PtRhAl (I4mm)

This crystal was modelled from PtCuAl (I4mm; itself made from Cu by substitution) by replacing Cu by Rh.

PBEsol: plane-wave DFT (VASP), gave the structure
MACE-MPA-0: machine-learned potential, relaxed for itself

Computing times, on virtual CPUs of a shared server
Method | k-points | One run
PBEsol (VASP) | 13×13×13 | 52 s on 1 CPU
MACE-MPA-0 | n/a | under 1 s on 1 CPU
One run is the wall time to compute the 3-atom cell from scratch, at fixed geometry with those k-points, plus any analysis of its bands, orbitals and charges, which differs between methods.

The cell's proportions changed by 33% as it relaxed. The density of states is a broadened average over interpolated bands, and can be 20% or more from the value at the Fermi level itself. The orbitals' densities at the program's own Fermi level add up to more than the PBEsol density of states. Two such values in three are over 10% too low, and some by half. The Fermi velocity is from interpolated bands, which at times puts it 10 to 20% too low.

The crystal is tetragonal (I4mm). Its primitive cell in extended XYZ format, in Å:
3
Lattice="0 -2.8553 0 -2.8553 0 0 1.4277 -1.4277 -5.1064" pbc="T T T"
Al -1.428 -1.428 -5.064
Rh 0 -2.855 -3.569
Pt -1.428 -1.428 -1.58

Property | PBEsol | MACE-MPA-0
Formation energy (eV/atom) | −0.720 | −0.748
Volume per atom (Å³) | 13.88 | 14.47
Bulk modulus (GPa) | n/a | 180
Density of states at E_F (states/eV per atom) | 0.52 | n/a
Mean Fermi velocity (10⁵ m/s) | 5.7 | n/a

It has no band gap in PBEsol, and the states at the Fermi level are mainly Rh d and Pt d.

At 0 K, MACE-MPA-0 finds no imaginary vibration in a supercell of 12 atoms.